Relaxed structures: CuZn2InSe4

One point defect at a time was put into CuZn2InSe4: Cu vacancy; Zn vacancy; In vacancy. The perfect cell has 32 atoms. Its lattice was held, and the atoms relaxed.

CuZn2InSe4 (I-42m), relaxed in PBEsol (GPAW):
{"group": "I-42m", "cell": {"a": 5.701, "c": 11.428}, "sites": [["Cu", "2a", 0, 0, 0], ["In", "2b", 0, 0, 0.5], ["Se", "8i", 0.2344, 0.2344, 0.1284], ["Zn", "4d", 0, 0.5, 0.25]]}

A neutral Cu vacancy in CuZn2InSe4 (I-42m), 32-atom cell, relaxed in PBEsol (GPAW):
{"group": "I-4m2", "cell": {"a": 8.063, "c": 22.855}, "sites": [["Cu", "2b", 0, 0, 0.5], ["Cu", "2c", 0, 0.5, 0.25], ["Cu", "2d", 0, 0.5, 0.75], ["In", "4e", 0, 0, 0.25], ["In", "4f", 0, 0.5, 0.0043], ["Se", "8i", 0, 0.2228, 0.0607], ["Se", "8i", 0, 0.2366, 0.5641], ["Se", "8i", 0, 0.2659, 0.8147], ["Se", "8i", 0, 0.266, 0.3147], ["Zn", "16j", 0.2424, 0.2505, 0.1228]]}

A neutral Zn vacancy in CuZn2InSe4 (I-42m), 32-atom cell, relaxed in PBEsol (GPAW):
{"group": "I-4", "cell": {"a": 8.063, "c": 22.855}, "sites": [["Cu", "8g", 0.2407, 0.2506, 0.6229], ["In", "8g", 0.2394, 0.7502, 0.6211], ["Se", "8g", 0.0148, 0.7504, 0.3115], ["Se", "8g", 0.015, 0.7491, 0.812], ["Se", "8g", 0.0158, 0.2519, 0.0607], ["Se", "8g", 0.0186, 0.2362, 0.5555], ["Zn", "2a", 0, 0, 0], ["Zn", "2c", 0, 0.5, 0.25], ["Zn", "2d", 0, 0.5, 0.75], ["Zn", "4e", 0, 0, 0.2496], ["Zn", "4f", 0, 0.5, 0.5047]]}

A neutral In vacancy in CuZn2InSe4 (I-42m), 32-atom cell, relaxed in PBEsol (GPAW):
{"group": "I-4m2", "cell": {"a": 8.063, "c": 22.855}, "sites": [["Cu", "4e", 0, 0, 0.2505], ["Cu", "4f", 0, 0.5, 0.0063], ["In", "2b", 0, 0, 0.5], ["In", "2c", 0, 0.5, 0.25], ["In", "2d", 0, 0.5, 0.75], ["Se", "8i", 0, 0.2333, 0.815], ["Se", "8i", 0, 0.2344, 0.3156], ["Se", "8i", 0, 0.2472, 0.0578], ["Se", "8i", 0, 0.2679, 0.5637], ["Zn", "16j", 0.2386, 0.2507, 0.1211]]}
